Relaxed structures: Mg2Pb

In Mg2Pb, a fraction x of the Pb atoms was replaced by Ge. Every composition used one cell of 12 atoms with 4 of these sites, and the atoms and the lattice relaxed.

Mg2Pb (Fm-3m), relaxed in TPSS (VASP):
{"group": "Fm-3m", "cell": {"a": 6.88}, "sites": [["Mg", "8c", 0.25, 0.25, 0.25], ["Pb", "4a", 0, 0, 0]]}

Mg4PbGe (P4/mmm), relaxed in PBEsol (VASP):
{"group": "P4/mmm", "cell": {"a": 4.647, "c": 6.637}, "sites": [["Ge", "1a", 0, 0, 0], ["Mg", "4i", 0, 0.5, 0.2378], ["Pb", "1d", 0.5, 0.5, 0.5]]}

Mg4PbGe (P4/mmm), relaxed in LDA (GPAW):
{"group": "P4/mmm", "cell": {"a": 4.592, "c": 6.552}, "sites": [["Ge", "1a", 0, 0, 0], ["Mg", "4i", 0, 0.5, 0.2381], ["Pb", "1d", 0.5, 0.5, 0.5]]}

Mg4PbGe (P4/mmm), relaxed in TPSS (VASP):
{"group": "P4/mmm", "cell": {"a": 4.662, "c": 6.66}, "sites": [["Ge", "1a", 0, 0, 0], ["Mg", "4i", 0, 0.5, 0.2376], ["Pb", "1d", 0.5, 0.5, 0.5]]}

Mg4PbGe (P4/mmm), relaxed in AM05 (SIESTA):
{"group": "P4/mmm", "cell": {"a": 4.683, "c": 6.681}, "sites": [["Ge", "1a", 0, 0, 0], ["Mg", "4i", 0, 0.5, 0.2381], ["Pb", "1d", 0.5, 0.5, 0.5]]}

Mg2Ge (Fm-3m), relaxed in PBEsol (VASP):
{"group": "Fm-3m", "cell": {"a": 6.359}, "sites": [["Ge", "4a", 0, 0, 0], ["Mg", "8c", 0.25, 0.25, 0.25]]}
